Relaxed structures: V4ZrS10

Biaxial strain was applied to V4ZrS10 in the (0001) plane. Positive strain is tensile. The atoms and the rest of the lattice relaxed, so that the only stress is the imposed one.

V4ZrS10 (P-3m1), spin-polarized, relaxed in r2SCAN+rVV10 (VASP):
{"group": "P-3m1", "cell": {"a": 3.359, "c": 28.522}, "sites": [["S", "2d", "1/3", "2/3", 0.0556], ["S", "2d", "1/3", "2/3", 0.2535], ["S", "2d", "1/3", "2/3", 0.4502], ["S", "2d", "1/3", "2/3", 0.6467], ["S", "2d", "1/3", "2/3", 0.8434], ["V", "2c", 0, 0, 0.2051], ["V", "2c", 0, 0, 0.4018], ["Zr", "1a", 0, 0, 0]]}

V4ZrS10 (P-3m1), -1% biaxial strain in the (0001) plane, spin-polarized, relaxed in r2SCAN+rVV10 (VASP):
{"group": "P-3m1", "cell": {"a": 3.325, "c": 28.706}, "sites": [["S", "2d", "1/3", "2/3", 0.0558], ["S", "2d", "1/3", "2/3", 0.2533], ["S", "2d", "1/3", "2/3", 0.4503], ["S", "2d", "1/3", "2/3", 0.6469], ["S", "2d", "1/3", "2/3", 0.8439], ["V", "2c", 0, 0, 0.2048], ["V", "2c", 0, 0, 0.4017], ["Zr", "1a", 0, 0, 0]]}

V4ZrS10 (P-3m1), -1% biaxial strain in the (0001) plane, spin-polarized, relaxed in rev-vdW-DF2 (VASP):
{"group": "P-3m1", "cell": {"a": 3.259, "c": 28.613}, "sites": [["S", "2d", "1/3", "2/3", 0.0578], ["S", "2d", "1/3", "2/3", 0.2542], ["S", "2d", "1/3", "2/3", 0.4514], ["S", "2d", "1/3", "2/3", 0.6487], ["S", "2d", "1/3", "2/3", 0.8459], ["V", "2c", 0, 0, 0.2042], ["V", "2c", 0, 0, 0.4013], ["Zr", "1a", 0, 0, 0]]}

V4ZrS10 (P-3m1), -2% biaxial strain in the (0001) plane, spin-polarized, relaxed in r2SCAN+rVV10 (VASP):
{"group": "P-3m1", "cell": {"a": 3.291, "c": 28.894}, "sites": [["S", "2d", "1/3", "2/3", 0.056], ["S", "2d", "1/3", "2/3", 0.2526], ["S", "2d", "1/3", "2/3", 0.4502], ["S", "2d", "1/3", "2/3", 0.6473], ["S", "2d", "1/3", "2/3", 0.8449], ["V", "2c", 0, 0, 0.2039], ["V", "2c", 0, 0, 0.4015], ["Zr", "1a", 0, 0, 0]]}

V4ZrS10 (P-3m1), -2% biaxial strain in the (0001) plane, spin-polarized, relaxed in rev-vdW-DF2 (VASP):
{"group": "P-3m1", "cell": {"a": 3.226, "c": 28.793}, "sites": [["S", "2d", "1/3", "2/3", 0.0579], ["S", "2d", "1/3", "2/3", 0.2538], ["S", "2d", "1/3", "2/3", 0.4514], ["S", "2d", "1/3", "2/3", 0.6489], ["S", "2d", "1/3", "2/3", 0.8464], ["V", "2c", 0, 0, 0.2037], ["V", "2c", 0, 0, 0.4012], ["Zr", "1a", 0, 0, 0]]}

V4ZrS10 (P-3m1), -3% biaxial strain in the (0001) plane, spin-polarized, relaxed in r2SCAN+rVV10 (VASP):
{"group": "P-3m1", "cell": {"a": 3.258, "c": 29.083}, "sites": [["S", "2d", "1/3", "2/3", 0.0562], ["S", "2d", "1/3", "2/3", 0.2526], ["S", "2d", "1/3", "2/3", 0.4502], ["S", "2d", "1/3", "2/3", 0.6475], ["S", "2d", "1/3", "2/3", 0.8452], ["V", "2c", 0, 0, 0.2037], ["V", "2c", 0, 0, 0.4013], ["Zr", "1a", 0, 0, 0]]}

V4ZrS10 (P-3m1), -3% biaxial strain in the (0001) plane, spin-polarized, relaxed in rev-vdW-DF2 (VASP):
{"group": "P-3m1", "cell": {"a": 3.193, "c": 29.014}, "sites": [["S", "2d", "1/3", "2/3", 0.0581], ["S", "2d", "1/3", "2/3", 0.2531], ["S", "2d", "1/3", "2/3", 0.4513], ["S", "2d", "1/3", "2/3", 0.6491], ["S", "2d", "1/3", "2/3", 0.8473], ["V", "2c", 0, 0, 0.203], ["V", "2c", 0, 0, 0.4011], ["Zr", "1a", 0, 0, 0]]}

V4ZrS10 (P-3m1), -3% biaxial strain in the (0001) plane, other dimensions held, spin-polarized, relaxed in r2SCAN+rVV10 (VASP):
{"group": "P-3m1", "cell": {"a": 3.258, "c": 28.514}, "sites": [["S", "2d", "1/3", "2/3", 0.0572], ["S", "2d", "1/3", "2/3", 0.2537], ["S", "2d", "1/3", "2/3", 0.4511], ["S", "2d", "1/3", "2/3", 0.6483], ["S", "2d", "1/3", "2/3", 0.8457], ["V", "2c", 0, 0, 0.204], ["V", "2c", 0, 0, 0.4014], ["Zr", "1a", 0, 0, 0]]}

V4ZrS10 (P-3m1), -3% biaxial strain in the (0001) plane, other dimensions held, spin-polarized, relaxed in rev-vdW-DF2 (VASP):
{"group": "P-3m1", "cell": {"a": 3.193, "c": 28.407}, "sites": [["S", "2d", "1/3", "2/3", 0.0592], ["S", "2d", "1/3", "2/3", 0.2546], ["S", "2d", "1/3", "2/3", 0.4524], ["S", "2d", "1/3", "2/3", 0.6498], ["S", "2d", "1/3", "2/3", 0.8476], ["V", "2c", 0, 0, 0.2035], ["V", "2c", 0, 0, 0.4013], ["Zr", "1a", 0, 0, 0]]}
